Relaxed structures: WSeTe

In WSeTe, every W atom was replaced by Zr, Nb or Re. Each began in the structure of WSeTe, and the atoms and the lattice relaxed within its symmetry.

ZrSeTe (P-6m2), held on the lattice of WSeTe, relaxed in PBE+D3(BJ) (VASP):
{"group": "P-6m2", "cell": {"a": 3.386, "c": 13.278}, "sites": [["Se", "2g", 0, 0, 0.3673], ["Te", "2h", "1/3", "2/3", 0.1598], ["Zr", "1a", 0, 0, 0], ["Zr", "1d", "1/3", "2/3", 0.5]]}
